Relaxed structures from a DFT study of P on In's site in InSb (F-43m)

They can include metastable forms and reference structures, such as a clean host or a free molecule. Learned potentials proposed many of the starting structures, and made any amorphous part.

A periodic cell (In63PSb64, charge +1, net moment 1 μB), relaxed in r2SCAN+rVV10 with forces of up to 0.11 eV/Å left:
128
Lattice="-13.0415 0 13.0415 0 13.0415 13.0415 -13.0415 13.0415 0" pbc="T T T"
In -9.789 9.796 0.02
P -13.042 13.04 0.003
In -3.237 3.239 0.051
In -0.054 3.242 3.241
In -9.814 13.005 3.232
In -3.27 0.039 3.268
In -6.536 3.279 3.268
In -9.784 6.534 3.259
In -3.274 6.541 3.274
In -13.026 9.798 3.252
In -6.517 9.783 3.27
Sb -4.896 4.9 4.893
Sb -8.155 8.159 4.89
Sb -11.419 11.412 4.905
Sb -14.681 14.675 4.917
In -6.521 0.002 6.52
In -9.774 3.279 6.506
In -3.272 3.281 6.536
In -6.522 6.534 6.521
In -16.301 9.772 6.527
In -9.777 9.781 6.528
In -3.263 9.783 6.52
In -13.045 13.042 6.539
In -9.783 16.291 6.515
Sb -8.15 4.901 8.148
Sb -11.418 8.155 8.148
Sb -4.889 8.159 8.152
Sb -14.679 11.41 8.155
Sb -8.151 11.418 8.152
Sb -17.935 14.675 8.154
Sb -11.412 14.675 8.155
Sb -14.669 17.941 8.158
In -9.773 0.038 9.772
In -12.99 3.241 9.804
In -6.511 3.283 9.776
In -16.295 6.507 9.789
In -9.771 6.541 9.771
In -3.259 6.535 9.783
In -19.557 9.772 9.783
In -13.042 9.785 9.783
In -6.524 9.783 9.777
In -0.008 9.799 9.796
In -16.302 13.048 9.783
In -9.786 13.04 9.783
In -3.225 13.003 9.815
In -13.046 16.301 9.784
In -6.512 16.29 9.783
In -9.775 19.553 9.78
Sb -11.408 4.921 11.409
Sb -14.677 8.156 11.409
Sb -8.147 8.155 11.416
Sb -17.929 11.409 11.406
Sb -11.414 11.413 11.412
Sb -4.901 11.412 11.418
Sb -21.169 14.675 11.407
Sb -14.671 14.671 11.414
Sb -8.156 14.674 11.409
Sb -17.925 17.943 11.415
Sb -11.409 17.927 11.408
Sb -14.661 21.195 11.418
In -9.807 3.24 12.993
In -13.043 6.544 13.042
In -16.303 9.785 13.045
In -9.785 9.784 13.038
In -3.247 9.798 13.026
In -19.546 13.042 13.042
In -13.043 13.042 13.041
In -6.54 13.041 13.041
In -16.301 16.302 13.039
In -9.784 16.301 13.044
In -13.042 19.548 13.041
In -19.573 19.553 13.048
Sb -24.552 14.592 14.579
Sb -14.62 24.535 14.624
Sb -14.677 4.922 14.676
Sb -17.938 8.156 14.669
Sb -11.409 8.156 14.675
Sb -21.18 11.413 14.668
Sb -14.671 11.413 14.67
Sb -8.155 11.406 14.676
Sb -17.927 14.674 14.673
Sb -11.414 14.671 14.668
Sb -4.917 14.675 14.677
Sb -21.219 17.897 14.667
Sb -14.674 17.928 14.674
Sb -8.158 17.941 14.668
Sb -17.919 21.197 14.672
Sb -11.421 21.194 14.664
In -9.789 6.508 16.295
In -13.045 9.785 16.301
In -6.525 9.773 16.3
In -16.299 13.04 16.3
In -9.784 13.046 16.298
In -19.57 16.291 16.302
In -13.038 16.302 16.299
In -16.304 19.554 16.306
Sb -14.667 8.155 17.937
Sb -17.93 11.419 17.935
Sb -11.405 11.408 17.927
Sb -21.218 14.656 17.908
Sb -14.672 14.675 17.927
Sb -8.153 14.671 17.93
Sb -24.459 17.898 17.907
Sb -17.933 17.917 17.934
Sb -11.415 17.941 17.926
Sb -21.194 21.175 17.928
Sb -14.672 21.198 17.922
Sb -17.924 24.442 17.925
In -13.04 13.041 19.544
In -9.781 9.773 19.556
In -19.561 13.047 19.565
In -16.299 16.291 19.57
In -19.562 19.549 19.562
In -26.077 19.554 19.555
In -13.048 19.553 19.573
Sb -14.66 11.411 21.182
Sb -17.902 14.656 21.221
Sb -11.405 14.675 21.167
Sb -21.189 17.916 21.191
Sb -14.666 17.897 21.22
Sb -24.448 21.197 21.205
Sb -17.929 21.175 21.196
Sb -21.198 24.441 21.199
Sb -17.904 17.897 24.458
Sb -21.202 21.197 24.453
Sb -24.498 24.537 24.509
Sb -14.572 14.594 24.551
In -19.551 19.552 26.079

A periodic cell (In26PSb27), relaxed in r2SCAN+rVV10:
54
Lattice="9.7811 0 -9.7811 0 9.7811 -9.7811 9.7811 9.7811 0" pbc="T T T"
Sb 11.214 11.279 -18.155
Sb 14.636 14.662 -17.985
Sb 18.018 17.981 -17.953
In 13.014 9.911 -16.335
In 16.279 13.078 -16.316
In 9.776 6.524 -16.246
Sb 11.429 8.208 -14.694
Sb 14.695 11.441 -14.656
Sb 11.378 14.653 -14.729
Sb 17.911 14.662 -14.65
Sb 14.635 17.954 -14.725
Sb 8.131 11.393 -14.641
In 13.047 6.569 -13.055
In 13.035 13.075 -13.068
In 16.269 16.324 -13.078
In 9.791 9.77 -13.02
In 19.429 12.96 -12.965
In 16.416 9.952 -12.934
Sb 11.37 4.9 -11.495
Sb 14.691 8.216 -11.455
Sb 8.14 8.131 -11.424
Sb 4.919 11.376 -11.438
Sb 11.414 11.436 -11.427
Sb 14.715 14.641 -11.434
Sb 8.15 14.658 -11.423
Sb 11.43 17.935 -11.336
Sb 18.229 11.192 -11.134
In 16.405 12.944 -9.912
In 3.346 6.485 -9.769
In 9.775 6.491 -9.798
In 6.548 9.768 -9.771
In 13.034 9.781 -9.8
In 9.792 13.046 -9.775
P 0.873 8.803 -8.924
Sb 8.082 4.9 -8.197
Sb 11.384 8.155 -8.191
Sb 8.141 11.435 -8.15
Sb 14.64 11.481 -8.222
Sb 11.396 14.711 -8.159
Sb 4.876 8.201 -8.133
In 6.473 0.106 -6.566
In 9.668 3.229 -6.573
In 13.012 6.52 -6.569
In 3.239 3.296 -6.534
In 6.521 6.566 -6.516
In 9.777 9.781 -6.538
Sb 4.878 4.918 -4.907
Sb 8.123 8.215 -4.876
Sb 11.348 11.47 -4.916
In 6.494 3.285 -3.278
In 9.736 6.543 -3.28
In 12.995 9.857 -3.308
In 3.228 3.243 -0.132
In 6.524 6.556 -0.06

A periodic cell (In26PSb27, charge +2), relaxed in HSE06:
54
Lattice="9.7811 0 -9.7811 0 9.7811 -9.7811 9.7811 9.7811 0" pbc="T T T"
Sb 11.294 11.31 -18.028
Sb 18.028 18.032 -18.034
Sb 14.676 14.67 -17.927
Sb 14.673 11.421 -14.671
Sb 11.421 14.673 -14.671
Sb 17.925 14.673 -14.672
Sb 14.673 17.933 -14.674
Sb 11.403 8.155 -14.643
Sb 8.147 11.407 -14.638
In 6.522 6.526 -13.036
In 9.777 9.779 -13.016
In 13.038 13.037 -13.035
Sb 11.407 4.926 -11.401
Sb 8.143 8.151 -11.412
Sb 14.65 8.157 -11.412
Sb 4.916 11.409 -11.393
Sb 11.41 11.413 -11.416
Sb 8.162 14.647 -11.407
Sb 14.669 14.671 -11.416
Sb 18.044 11.309 -11.314
Sb 11.319 18.032 -11.31
In 9.779 6.554 -9.778
In 6.548 9.783 -9.77
In 13.016 9.779 -9.79
In 9.784 13.016 -9.779
P 9.782 19.558 -9.781
In 6.536 3.253 -9.72
In 3.267 6.516 -9.715
Sb 8.149 4.926 -8.157
Sb 14.643 11.407 -8.168
Sb 11.403 14.648 -8.155
Sb 11.418 8.15 -8.149
Sb 4.912 8.161 -8.148
Sb 8.155 11.413 -8.144
In 6.517 0.069 -6.525
In 3.274 3.269 -6.519
In 9.698 3.265 -6.517
In 0.055 6.522 -6.518
In 6.506 6.516 -6.508
In 13.044 6.524 -6.526
In 3.25 9.723 -6.518
In 9.785 9.777 -6.542
In 6.529 13.037 -6.524
Sb 4.888 4.888 -4.889
Sb 8.158 8.152 -4.917
Sb 11.413 11.406 -4.921
In 3.27 0.067 -3.258
In 0.081 3.263 -3.259
In 6.508 3.272 -3.257
In 3.271 6.515 -3.268
In 9.731 6.522 -3.26
In 6.531 9.722 -3.26
In 3.243 3.252 -0.058
In 6.519 6.515 -0.063

A periodic cell (In26PSb27, charge +1, net moment 1 μB), relaxed in HSE06:
54
Lattice="9.7811 0 -9.7811 0 9.7811 -9.7811 9.7811 9.7811 0" pbc="T T T"
Sb 11.279 11.321 -18.058
Sb 14.665 14.66 -17.929
Sb 17.965 18.037 -17.944
In 9.789 6.534 -16.297
In 16.306 13.043 -16.291
Sb 11.405 8.154 -14.656
Sb 14.678 11.402 -14.665
Sb 11.422 14.658 -14.681
Sb 14.677 17.921 -14.667
Sb 8.145 11.419 -14.638
Sb 17.937 14.661 -14.65
In 6.532 6.52 -13.031
In 9.786 9.785 -13.025
In 13.054 13.041 -13.035
In 9.798 16.319 -13.024
Sb 11.412 4.93 -11.403
Sb 8.146 8.164 -11.409
Sb 14.674 8.155 -11.4
Sb 4.916 11.419 -11.407
Sb 11.415 11.421 -11.412
Sb 8.171 14.687 -11.398
Sb 14.692 14.662 -11.403
Sb 11.407 18.038 -11.369
Sb 18.064 11.34 -11.278
In 3.267 6.533 -9.766
In 9.777 6.551 -9.776
In 6.535 9.789 -9.767
In 13.031 9.78 -9.788
In 9.785 13.035 -9.778
In 6.537 16.317 -9.779
P 9.78 19.516 -9.779
In 6.543 3.246 -9.721
Sb 14.643 11.414 -8.15
Sb 11.398 14.686 -8.161
Sb 8.149 4.929 -8.144
Sb 4.901 8.16 -8.149
Sb 11.417 8.157 -8.146
Sb 8.153 11.423 -8.143
In 6.499 0.047 -6.494
In 3.256 3.288 -6.529
In 9.726 3.251 -6.53
In 6.512 6.532 -6.5
In 13.044 6.521 -6.522
In 3.231 9.756 -6.54
In 9.782 9.783 -6.529
Sb 4.889 4.893 -4.888
Sb 8.171 8.152 -4.89
Sb 11.418 11.416 -4.915
In 3.289 0.046 -3.281
In 3.276 6.529 -3.262
In 0.062 3.248 -3.237
In 6.526 3.291 -3.245
In 6.566 9.755 -3.223
In 3.239 3.247 -0.044

A periodic cell (In26PSb27), relaxed in HSE06:
54
Lattice="9.7811 0 -9.7811 0 9.7811 -9.7811 9.7811 9.7811 0" pbc="T T T"
In 16.31 16.329 -19.484
Sb 11.235 11.278 -18.115
Sb 14.625 14.61 -17.952
Sb 17.885 18.048 -17.854
In 16.279 13.031 -16.288
In 13.024 16.262 -16.321
In 19.499 16.318 -16.295
Sb 11.385 8.145 -14.672
Sb 14.658 11.359 -14.683
Sb 11.394 14.612 -14.716
Sb 14.672 17.856 -14.674
Sb 8.121 11.422 -14.641
Sb 17.931 14.622 -14.638
In 13.056 13.032 -13.061
In 6.543 6.497 -13.02
In 13.065 6.56 -13.043
In 9.784 9.796 -13.036
In 16.358 9.783 -12.982
In 9.865 16.332 -13.029
Sb 11.416 4.927 -11.423
Sb 8.152 8.162 -11.411
Sb 14.688 8.159 -11.377
Sb 4.928 11.422 -11.445
Sb 11.413 11.427 -11.41
Sb 14.707 14.623 -11.41
Sb 8.185 14.746 -11.379
Sb 11.498 18.046 -11.448
Sb 18.076 11.347 -11.256
In 9.782 6.538 -9.778
In 6.528 9.797 -9.778
In 13.038 9.794 -9.777
In 9.783 13.056 -9.778
In 13.053 16.314 -9.837
P 9.748 19.44 -9.812
In 6.543 3.234 -9.723
Sb 4.895 8.146 -8.174
Sb 11.387 14.736 -8.172
Sb 8.141 4.928 -8.141
Sb 11.414 8.157 -8.146
Sb 8.152 11.427 -8.147
Sb 14.639 11.427 -8.122
In 9.719 3.204 -6.571
In 3.197 9.747 -6.585
In 3.233 3.329 -6.539
In 6.52 6.561 -6.492
In 9.784 9.794 -6.521
In 6.444 0.021 -6.447
Sb 4.894 4.91 -4.886
Sb 8.186 8.159 -4.868
Sb 11.438 11.423 -4.913
In 3.338 0.016 -3.334
In 0.048 3.229 -3.233
In 6.559 3.337 -3.228
In 3.214 3.204 -0.072

A periodic cell (In26PSb27, charge -2), relaxed in HSE06:
54
Lattice="9.7811 0 -9.7811 0 9.7811 -9.7811 9.7811 9.7811 0" pbc="T T T"
In 12.891 12.934 -19.479
In 16.242 16.281 -19.503
Sb 11.09 11.145 -18.251
Sb 14.599 14.59 -17.939
Sb 17.858 17.959 -17.914
In 9.87 12.945 -16.45
In 12.938 9.976 -16.409
In 9.753 6.567 -16.289
In 16.282 13.056 -16.258
In 13.048 16.279 -16.297
Sb 11.428 8.219 -14.704
Sb 8.161 11.479 -14.688
Sb 11.406 14.602 -14.735
Sb 14.683 17.934 -14.671
Sb 14.712 11.362 -14.63
Sb 17.963 14.653 -14.632
In 9.771 9.813 -13.062
In 13.086 13.059 -13.062
In 9.85 16.296 -13.083
In 6.536 6.518 -13.031
In 13.048 6.602 -13.031
In 9.75 3.199 -12.928
In 16.474 9.923 -12.866
Sb 11.426 17.979 -11.458
Sb 11.442 4.913 -11.411
Sb 8.158 8.175 -11.406
Sb 14.711 8.203 -11.395
Sb 11.418 11.44 -11.42
Sb 4.879 11.475 -11.403
Sb 8.16 14.743 -11.403
Sb 14.711 14.66 -11.383
Sb 18.29 11.185 -11.045
In 6.629 3.206 -9.814
In 9.783 6.513 -9.779
In 3.273 6.569 -9.807
In 6.503 9.812 -9.79
In 13.046 9.802 -9.77
In 9.768 13.068 -9.793
Sb 14.653 11.483 -8.155
Sb 11.388 14.738 -8.175
Sb 8.15 4.914 -8.119
Sb 4.863 8.217 -8.131
Sb 11.416 8.157 -8.145
Sb 8.146 11.437 -8.142
In 6.478 0.066 -6.491
In 3.247 3.348 -6.529
In 6.536 6.604 -6.508
In 9.795 9.803 -6.509
Sb 4.898 4.953 -4.883
Sb 11.414 11.476 -4.899
Sb 8.171 8.204 -4.843
In 3.299 0.052 -3.3
In 6.54 3.317 -3.241
P 9.072 8.536 -0.69

A periodic cell (In26PSb27, charge -4), relaxed in HSE06:
54
Lattice="9.7811 0 -9.7811 0 9.7811 -9.7811 9.7811 9.7811 0" pbc="T T T"
In 12.823 12.807 -19.543
Sb 19.15 19.372 -19.167
In 16.654 16.639 -18.939
Sb 14.597 14.574 -18.029
Sb 11.147 11.339 -17.75
In 16.895 19.093 -16.927
In 18.974 16.711 -16.715
In 13.077 16.198 -16.28
In 16.181 13.071 -16.218
In 12.867 9.69 -16.135
In 9.571 12.983 -16.096
Sb 14.93 17.939 -14.981
Sb 11.175 7.955 -14.693
Sb 7.855 11.278 -14.694
Sb 11.368 14.59 -14.664
Sb 17.958 14.664 -14.686
Sb 14.623 11.325 -14.572
In 3.571 9.771 -13.32
In 9.688 9.788 -13.103
In 16.24 16.249 -13.096
In 12.966 12.974 -12.96
In 9.763 16.223 -13.018
In 12.987 6.64 -12.942
In 19.489 12.968 -12.934
In 6.577 13.109 -12.925
In 16.218 9.706 -12.818
Sb 11.84 17.7 -11.806
Sb 8.088 8.112 -11.398
Sb 4.883 11.398 -11.391
Sb 14.626 14.649 -11.376
Sb 11.357 4.867 -11.35
Sb 11.335 11.32 -11.347
Sb 17.809 11.433 -11.167
Sb 8.084 14.814 -11.244
Sb 14.713 7.996 -11.149
In 9.792 13.1 -9.763
In 3.268 6.488 -9.685
In 9.711 6.497 -9.708
In 6.518 9.786 -9.725
In 13.088 9.807 -9.678
In 16.083 13.021 -9.617
Sb 8.051 4.882 -8.055
Sb 11.391 8.116 -8.086
Sb 4.844 8.193 -8.051
Sb 8.123 11.459 -8.086
Sb 11.274 14.814 -8.052
Sb 14.686 11.325 -7.886
In 9.752 9.779 -6.47
In 12.935 13.097 -6.521
In 6.445 6.522 -6.388
Sb 4.8 4.892 -4.77
Sb 8.115 8.172 -4.782
Sb 11.392 11.403 -4.824
P 10.963 10.12 -1.524

A periodic cell (In26PSb27, charge -3, net moment 1 μB), relaxed in HSE06:
54
Lattice="9.7811 0 -9.7811 0 9.7811 -9.7811 9.7811 9.7811 0" pbc="T T T"
In 12.875 12.916 -19.512
In 16.236 16.284 -19.5
Sb 11.102 11.125 -18.233
Sb 14.583 14.567 -17.954
Sb 17.83 17.942 -17.856
In 12.964 9.968 -16.389
In 9.724 6.566 -16.256
In 13.04 16.275 -16.321
In 16.28 13.068 -16.248
Sb 11.433 8.213 -14.692
Sb 8.142 11.475 -14.713
Sb 11.398 14.613 -14.738
Sb 14.688 17.952 -14.724
Sb 14.739 11.352 -14.599
Sb 17.972 14.634 -14.602
In 9.764 9.826 -13.075
In 13.096 13.078 -13.069
In 9.869 16.332 -13.056
In 16.304 16.31 -13.06
In 13.042 6.583 -13.017
In 16.514 9.914 -12.82
In 19.406 12.892 -12.827
Sb 11.404 4.888 -11.435
Sb 8.152 8.18 -11.418
Sb 14.696 8.201 -11.39
Sb 4.857 11.453 -11.444
Sb 11.409 11.461 -11.43
Sb 14.729 14.67 -11.388
Sb 8.147 14.757 -11.418
Sb 11.448 18.026 -11.433
Sb 18.391 10.954 -10.923
P 9.13 17.984 -10.355
In 16.508 12.933 -9.964
In 9.782 6.511 -9.783
In 3.286 6.588 -9.845
In 6.493 9.824 -9.801
In 13.046 9.827 -9.77
In 9.755 13.093 -9.8
Sb 8.128 4.898 -8.157
Sb 11.406 8.175 -8.155
Sb 14.645 11.574 -8.22
Sb 11.358 14.801 -8.204
Sb 4.877 8.211 -8.13
Sb 8.139 11.448 -8.148
In 9.859 3.175 -6.683
In 3.209 3.392 -6.564
In 16.2 9.902 -6.554
In 6.555 6.593 -6.511
In 9.8 9.828 -6.5
Sb 4.893 4.951 -4.891
Sb 11.38 11.542 -4.898
Sb 8.176 8.204 -4.848
In 13.048 9.822 -3.375
In 6.542 3.312 -3.242

A periodic cell (In26PSb27, charge -1, net moment 1 μB), relaxed in HSE06:
54
Lattice="9.7811 0 -9.7811 0 9.7811 -9.7811 9.7811 9.7811 0" pbc="T T T"
In 12.954 12.928 -19.491
In 16.285 16.337 -19.478
Sb 11.111 11.161 -18.239
Sb 14.624 14.624 -17.941
Sb 17.841 18.021 -17.841
In 12.913 9.846 -16.434
In 9.857 12.932 -16.393
In 9.726 6.563 -16.276
In 16.288 13.054 -16.28
In 13.056 16.284 -16.287
In 6.488 9.841 -16.183
Sb 11.407 8.182 -14.674
Sb 14.624 11.382 -14.718
Sb 11.402 14.629 -14.714
Sb 8.17 11.482 -14.624
Sb 17.959 14.623 -14.618
Sb 14.71 17.889 -14.64
In 3.384 9.828 -13.067
In 13.065 13.057 -13.056
In 6.569 6.498 -12.999
In 13.041 6.563 -13.026
In 9.79 9.809 -13.024
In 16.298 9.813 -13.039
In 6.579 13.151 -12.987
In 9.882 16.35 -13.042
Sb 11.514 18.028 -11.472
Sb 11.451 4.899 -11.376
Sb 8.178 8.165 -11.385
Sb 14.68 8.177 -11.384
Sb 11.424 11.447 -11.393
Sb 4.943 11.481 -11.395
Sb 14.73 14.625 -11.388
Sb 8.204 14.791 -11.362
Sb 18.009 11.304 -11.31
In 9.805 6.524 -9.756
In 3.299 6.56 -9.834
In 6.54 9.809 -9.772
In 13.054 9.816 -9.755
In 9.799 13.091 -9.762
In 6.583 3.232 -9.718
Sb 11.411 14.766 -8.155
Sb 8.185 4.904 -8.104
Sb 4.897 8.181 -8.15
Sb 11.432 8.169 -8.126
Sb 8.171 11.445 -8.136
Sb 14.664 11.445 -8.096
In 3.25 3.348 -6.518
In 6.541 6.568 -6.508
In 9.807 9.817 -6.5
Sb 4.908 4.94 -4.87
Sb 8.184 8.18 -4.867
Sb 11.465 11.437 -4.882
In 0.051 3.22 -3.186
P 9.428 9.296 -0.327

A periodic cell (In26PSb27, charge +2), relaxed in DD-RSH-CAM:
54
Lattice="9.7811 0 -9.7811 0 9.7811 -9.7811 9.7811 9.7811 0" pbc="T T T"
Sb 11.288 11.306 -18.033
Sb 18.031 18.038 -18.038
Sb 14.677 14.67 -17.929
Sb 14.673 11.419 -14.671
Sb 11.42 14.672 -14.671
Sb 17.926 14.673 -14.672
Sb 14.673 17.934 -14.674
Sb 11.403 8.155 -14.644
Sb 8.147 11.406 -14.638
In 6.522 6.525 -13.036
In 9.778 9.779 -13.016
In 13.039 13.038 -13.036
Sb 11.407 4.926 -11.4
Sb 8.142 8.151 -11.412
Sb 14.652 8.158 -11.412
Sb 4.916 11.409 -11.391
Sb 11.41 11.414 -11.417
Sb 8.163 14.648 -11.407
Sb 14.668 14.671 -11.414
Sb 18.05 11.306 -11.31
Sb 11.317 18.037 -11.307
In 9.779 6.554 -9.778
In 6.548 9.783 -9.769
In 13.015 9.778 -9.791
In 9.784 13.016 -9.779
P 9.782 19.556 -9.781
In 6.54 3.249 -9.724
In 3.264 6.519 -9.718
Sb 8.149 4.926 -8.158
Sb 14.643 11.407 -8.17
Sb 11.402 14.649 -8.155
Sb 11.419 8.149 -8.148
Sb 4.91 8.162 -8.149
Sb 8.155 11.414 -8.143
In 6.519 0.066 -6.527
In 3.274 3.269 -6.52
In 9.7 3.262 -6.519
In 0.051 6.525 -6.521
In 6.506 6.517 -6.509
In 13.044 6.523 -6.525
In 3.246 9.727 -6.522
In 9.785 9.776 -6.542
In 6.528 13.037 -6.523
Sb 4.889 4.888 -4.889
Sb 8.158 8.151 -4.916
Sb 11.413 11.405 -4.921
In 3.268 0.064 -3.256
In 0.078 3.26 -3.256
In 6.507 3.272 -3.256
In 3.271 6.516 -3.267
In 9.736 6.526 -3.257
In 6.535 9.725 -3.257
In 3.239 3.249 -0.054
In 6.523 6.518 -0.06

A periodic cell (In26PSb27, charge +1, net moment 1 μB), relaxed in DD-RSH-CAM:
54
Lattice="9.7811 0 -9.7811 0 9.7811 -9.7811 9.7811 9.7811 0" pbc="T T T"
Sb 11.279 11.321 -18.058
Sb 14.665 14.66 -17.929
Sb 17.965 18.037 -17.944
In 9.789 6.534 -16.297
In 16.306 13.043 -16.291
Sb 11.405 8.154 -14.656
Sb 14.678 11.402 -14.665
Sb 11.422 14.658 -14.681
Sb 14.677 17.921 -14.667
Sb 8.145 11.419 -14.638
Sb 17.937 14.661 -14.65
In 6.532 6.52 -13.031
In 9.786 9.785 -13.025
In 13.054 13.041 -13.035
In 9.798 16.319 -13.024
Sb 11.412 4.93 -11.403
Sb 8.146 8.164 -11.409
Sb 14.674 8.155 -11.4
Sb 4.916 11.419 -11.407
Sb 11.415 11.421 -11.412
Sb 8.171 14.687 -11.398
Sb 14.692 14.662 -11.403
Sb 11.407 18.038 -11.369
Sb 18.064 11.34 -11.278
In 3.267 6.533 -9.766
In 9.777 6.551 -9.776
In 6.535 9.789 -9.767
In 13.031 9.78 -9.788
In 9.785 13.035 -9.778
In 6.537 16.317 -9.779
P 9.78 19.516 -9.779
In 6.543 3.246 -9.721
Sb 14.643 11.414 -8.15
Sb 11.398 14.686 -8.161
Sb 8.149 4.929 -8.144
Sb 4.901 8.16 -8.149
Sb 11.417 8.157 -8.146
Sb 8.153 11.423 -8.143
In 6.499 0.047 -6.494
In 3.256 3.288 -6.529
In 9.726 3.251 -6.53
In 6.512 6.532 -6.5
In 13.044 6.521 -6.522
In 3.231 9.756 -6.54
In 9.782 9.783 -6.529
Sb 4.889 4.893 -4.888
Sb 8.171 8.152 -4.89
Sb 11.418 11.416 -4.915
In 3.289 0.046 -3.281
In 3.276 6.529 -3.262
In 0.062 3.248 -3.237
In 6.526 3.291 -3.245
In 6.566 9.755 -3.223
In 3.239 3.247 -0.044

A periodic cell (In26PSb27), relaxed in DD-RSH-CAM:
54
Lattice="9.7811 0 -9.7811 0 9.7811 -9.7811 9.7811 9.7811 0" pbc="T T T"
In 16.31 16.325 -19.48
Sb 11.223 11.272 -18.129
Sb 14.619 14.608 -17.955
Sb 17.89 18.048 -17.856
In 16.275 13.034 -16.285
In 13.023 16.261 -16.32
In 19.498 16.315 -16.292
Sb 11.388 8.146 -14.676
Sb 14.657 11.357 -14.683
Sb 11.391 14.61 -14.721
Sb 14.672 17.859 -14.675
Sb 8.126 11.425 -14.638
Sb 17.932 14.621 -14.633
In 13.058 13.036 -13.064
In 6.545 6.5 -13.019
In 13.068 6.561 -13.046
In 9.788 9.794 -13.036
In 16.365 9.794 -12.975
In 9.87 16.33 -13.03
Sb 11.417 4.932 -11.424
Sb 8.153 8.166 -11.409
Sb 14.695 8.158 -11.38
Sb 4.932 11.424 -11.443
Sb 11.417 11.43 -11.412
Sb 14.713 14.623 -11.409
Sb 8.188 14.751 -11.377
Sb 11.498 18.044 -11.441
Sb 18.089 11.35 -11.242
In 9.781 6.536 -9.779
In 6.529 9.794 -9.773
In 13.037 9.787 -9.782
In 9.782 13.053 -9.779
In 13.056 16.31 -9.836
P 9.744 19.419 -9.816
In 6.545 3.233 -9.721
Sb 4.891 8.147 -8.172
Sb 11.383 14.739 -8.175
Sb 8.139 4.933 -8.137
Sb 11.414 8.157 -8.147
Sb 8.15 11.431 -8.143
Sb 14.632 11.428 -8.125
In 9.722 3.2 -6.578
In 3.191 9.755 -6.591
In 3.229 3.33 -6.543
In 6.516 6.562 -6.488
In 9.78 9.789 -6.523
In 6.444 0.028 -6.448
Sb 4.892 4.906 -4.887
Sb 8.183 8.161 -4.862
Sb 11.434 11.423 -4.92
In 3.336 0.021 -3.334
In 0.05 3.227 -3.23
In 6.561 3.34 -3.226
In 3.208 3.2 -0.072

A periodic cell (In26PSb27, charge -2), relaxed in DD-RSH-CAM:
54
Lattice="9.7811 0 -9.7811 0 9.7811 -9.7811 9.7811 9.7811 0" pbc="T T T"
In 12.872 12.92 -19.478
In 16.237 16.291 -19.487
Sb 11.049 11.107 -18.293
Sb 14.592 14.58 -17.942
Sb 17.866 17.985 -17.914
In 9.873 12.931 -16.469
In 12.926 9.993 -16.423
In 9.749 6.572 -16.29
In 13.045 16.279 -16.299
In 16.276 13.058 -16.248
Sb 11.434 8.225 -14.713
Sb 8.163 11.488 -14.686
Sb 11.401 14.593 -14.741
Sb 14.69 17.922 -14.664
Sb 14.718 11.344 -14.625
Sb 17.976 14.642 -14.626
In 9.774 9.813 -13.066
In 13.096 13.06 -13.069
In 9.867 16.308 -13.086
In 6.544 6.503 -13.022
In 13.049 6.614 -13.027
In 9.755 3.17 -12.92
In 16.501 9.948 -12.841
Sb 11.443 4.906 -11.42
Sb 8.162 8.175 -11.404
Sb 14.722 8.213 -11.398
Sb 11.417 11.448 -11.426
Sb 4.881 11.483 -11.402
Sb 14.716 14.649 -11.371
Sb 8.164 14.767 -11.399
Sb 11.422 18.009 -11.443
Sb 18.349 11.157 -10.984
In 6.638 3.18 -9.811
In 9.778 6.497 -9.781
In 3.271 6.574 -9.811
In 6.503 9.812 -9.789
In 13.038 9.798 -9.78
In 9.763 13.073 -9.799
Sb 11.41 8.151 -8.152
Sb 14.642 11.479 -8.158
Sb 11.382 14.747 -8.179
Sb 8.14 4.909 -8.115
Sb 4.856 8.224 -8.128
Sb 8.141 11.445 -8.142
In 6.469 0.077 -6.482
In 3.246 3.359 -6.532
In 6.537 6.617 -6.505
In 9.786 9.798 -6.519
Sb 4.897 4.962 -4.882
Sb 11.415 11.472 -4.912
Sb 8.169 8.213 -4.834
In 3.307 0.059 -3.306
In 6.546 3.334 -3.236
P 9.04 8.506 -0.72

A periodic cell (In26PSb27, charge -4), relaxed in DD-RSH-CAM:
54
Lattice="9.7811 0 -9.7811 0 9.7811 -9.7811 9.7811 9.7811 0" pbc="T T T"
In 12.817 12.802 -19.541
Sb 19.153 19.34 -19.172
In 16.661 16.646 -18.934
Sb 14.602 14.579 -18.049
Sb 11.134 11.327 -17.754
In 16.907 19.098 -16.938
In 18.972 16.717 -16.721
In 13.085 16.197 -16.282
In 16.179 13.081 -16.219
In 12.86 9.688 -16.131
In 9.564 12.977 -16.091
Sb 14.941 17.951 -14.995
Sb 11.166 7.94 -14.699
Sb 7.833 11.268 -14.7
Sb 11.367 14.591 -14.666
Sb 17.973 14.673 -14.696
Sb 14.627 11.322 -14.574
In 3.577 9.776 -13.323
In 9.686 9.789 -13.114
In 16.239 16.25 -13.104
In 12.965 12.971 -12.959
In 9.758 16.224 -13.013
In 12.989 6.646 -12.943
In 19.485 12.969 -12.93
In 6.58 13.112 -12.924
In 16.218 9.704 -12.81
Sb 11.841 17.703 -11.806
Sb 11.362 4.87 -11.354
Sb 8.089 8.112 -11.403
Sb 4.885 11.403 -11.389
Sb 14.624 14.653 -11.376
Sb 11.332 11.313 -11.345
Sb 17.816 11.426 -11.157
Sb 8.073 14.823 -11.235
Sb 14.72 7.984 -11.14
In 9.793 13.105 -9.764
In 3.263 6.49 -9.677
In 9.712 6.497 -9.71
In 6.522 9.788 -9.725
In 13.097 9.808 -9.676
In 16.077 13.016 -9.613
Sb 8.052 4.88 -8.056
Sb 11.396 8.116 -8.087
Sb 8.123 11.466 -8.084
Sb 4.845 8.199 -8.047
Sb 11.264 14.82 -8.04
Sb 14.693 11.316 -7.866
In 9.753 9.78 -6.472
In 12.932 13.097 -6.52
In 6.444 6.52 -6.387
Sb 4.797 4.89 -4.767
Sb 8.113 8.176 -4.78
Sb 11.388 11.404 -4.821
P 1.183 0.344 -1.527
